Computed properties of TiW2Al2 (P4/mbm)

This crystal was modelled from TiMo2Al2 (P4/mbm) by replacing Mo by W.

Structure relaxed by r2SCAN in our DFT code. Relaxed separately: the hybrid HSE06 (our DFT code).

Computing times, on virtual CPUs of a shared Intel Xeon server
Method | k-points | One run
r2SCAN (our DFT code) | 5×5×10 | 72 s on 1 CPU
SCAN (VASP) | 5×5×10 | not given
mBEEF (VASP) | 5×5×10 | not given
HSE06 (our DFT code) | 5×5×10 | 58 s on 6 CPUs
HSEsol+SOC (our DFT code) | 5×5×10 | 6.8 min on 16 CPUs
One run is the wall time to compute the 10-atom cell from scratch, at fixed geometry with those k-points, plus any analysis of its bands, orbitals and charges, which differs between methods.

The resistivity is only the part that phonons cause in a perfect, ordered crystal, by the Boltzmann equation with harmonic phonons and no thermal expansion. In tests, half of 74 compounds measured 1.1 to 2 times r2SCAN's value, or 1.2 to 2.1 times PBEsol's, in part from their defects. A quarter measured more, carbides often several times as much, and a few about a third less than was computed. Spin-orbit coupling is left out, and can matter with W: in tests with Ta, W, Re, Ir and Pt, leaving it out put the resistivity 4 to 36% low. The mean over directions is the inverse of the mean conductivity, and is near a polycrystal's value. HSE06 tends to make a metal's bands too wide and its moments too large, so a GGA is often nearer to measurement.

The crystal is tetragonal (P4/mbm). Its primitive cell in POSCAR format:
TiW2Al2
1.0
6.7238 0 0
0 6.7238 0
0 0 3.4044
Al Ti W
4 2 4
Direct
0.3722 0.8722 0
0.6278 0.1278 0
0.1278 0.3722 0
0.8722 0.6278 0
0 0 0
0.5 0.5 0
0.1727 0.6727 0.5
0.8273 0.3273 0.5
0.3273 0.1727 0.5
0.6727 0.8273 0.5

At 0 K, r2SCAN finds no imaginary vibration in a supercell of 160 atoms, though the machine-learned potential MACE-MPA-0 finds it unstable, with imaginary vibration in a supercell of 20 atoms (down to 65i cm⁻¹).

Method | Formation energy (eV/atom) | Volume per atom (Å³) | Resistivity from phonons at 300 K (mean over directions), in μΩ cm
r2SCAN | −0.086 | 15.39 | 52.2
HSE06 | −0.092 | 15.27 | n/a

It has no band gap in r2SCAN, and the states at the Fermi level are mainly W d and Ti d. It has none in HSE06 or HSEsol+SOC either. The force field EAM has no result, as it relaxes the crystal to another structure.